Relaxed structures: BiSb2GaSe6

One point defect at a time was put into a sheet of BiSb2GaSe6: Se-on-Sb antisite (6-fold site); Sb vacancy (5-fold site). The perfect cell has 20 atoms. Its lattice was held, and the atoms relaxed.

A sheet of BiSb2GaSe6, relaxed in r2SCAN:
20
Lattice="6.8031 4.0434 0 -6.8031 4.0434 0 0 0 20.2361" pbc="T T F"
Se -2.521 4.043 6.388
Se 4.282 4.043 6.388
Se 0.916 2.022 6.623
Se 0.916 6.065 6.623
Sb -1.335 2.022 8.133
Sb -4.63 4.043 8.055
Sb 2.173 4.043 8.055
Sb -1.335 6.065 8.133
Se -0.2 4.043 9.741
Se 6.603 4.043 9.741
Se 2.899 2.022 10.526
Se 2.899 6.065 10.526
Bi -2.076 4.043 11.908
Bi 4.727 4.043 11.908
Ga 1.663 2.022 12.674
Ga 1.663 6.065 12.674
Se -0.652 2.022 13.344
Se -0.652 6.065 13.344
Se -4.268 4.043 13.838
Se 2.536 4.043 13.838

A neutral Se-on-Sb antisite (6-fold site) in a sheet of BiSb2GaSe6, 20-atom cell, relaxed in PBEsol:
20
Lattice="6.7901 4.0048 0 -6.7901 4.0048 0 0 0 20.2361" pbc="T T F"
Se -2.593 4.005 6.387
Se 4.338 4.005 6.632
Se 0.784 2.363 6.666
Se 0.784 5.647 6.666
Se -4.801 4.005 7.124
Sb -1.339 1.974 8.255
Sb -1.339 6.036 8.255
Sb 2.107 4.005 8.459
Se 6.763 4.005 9.634
Se -0.152 4.005 9.948
Se 2.927 1.934 10.497
Se 2.927 6.076 10.497
Bi 4.716 4.005 11.758
Bi -2.037 4.005 12.064
Ga 1.694 2.036 12.637
Ga 1.694 5.974 12.637
Se -0.618 1.936 13.344
Se -0.618 6.074 13.344
Se -4.285 4.005 13.849
Se 2.625 4.005 13.805

A neutral Sb vacancy (5-fold site) in a sheet of BiSb2GaSe6, 20-atom cell, spin-polarized, relaxed in PBEsol:
19
Lattice="6.7901 4.0048 0 -6.7901 4.0048 0 0 0 20.2361" pbc="T T F"
Se 3.942 3.441 6.44
Se 1.782 6.061 6.584
Se 0.854 1.889 6.732
Se -2.385 5.209 6.8
Sb -1.37 1.666 8.145
Sb 1.915 4.031 8.251
Sb -4.598 4.058 8.289
Se -0.791 4.101 9.178
Se -0.353 7.771 9.55
Se 2.8 5.978 10.522
Se 2.829 2.031 10.623
Bi -2.109 4.014 11.781
Bi 4.741 4.009 11.89
Ga 1.672 1.995 12.746
Ga 1.7 5.988 12.731
Se -0.656 2.034 13.325
Se -0.649 5.979 13.27
Se -4.167 3.979 13.859
Se 2.609 4.007 13.898

A neutral Sb vacancy (5-fold site) in a sheet of BiSb2GaSe6, 20-atom cell, spin-polarized, relaxed in r2SCAN:
19
Lattice="6.8031 4.0434 0 -6.8031 4.0434 0 0 0 20.2361" pbc="T T F"
Se 4.066 3.31 6.178
Se -2.483 5.123 6.527
Se 1.635 6.11 6.542
Se 0.841 1.937 6.685
Sb 2.103 4.019 8.02
Sb -1.312 1.908 8.193
Sb -4.73 4.011 8.306
Se -0.56 4.095 9.335
Se 6.364 3.883 9.473
Se 2.758 6.071 10.597
Se 2.823 2.039 10.709
Bi -2.147 4.057 11.833
Bi 4.747 4.053 11.985
Ga 1.669 2.018 12.821
Ga 1.689 6.096 12.804
Se -0.662 6.051 13.329
Se -0.655 2.054 13.394
Se -4.178 4.038 13.943
Se 2.613 4.077 13.936
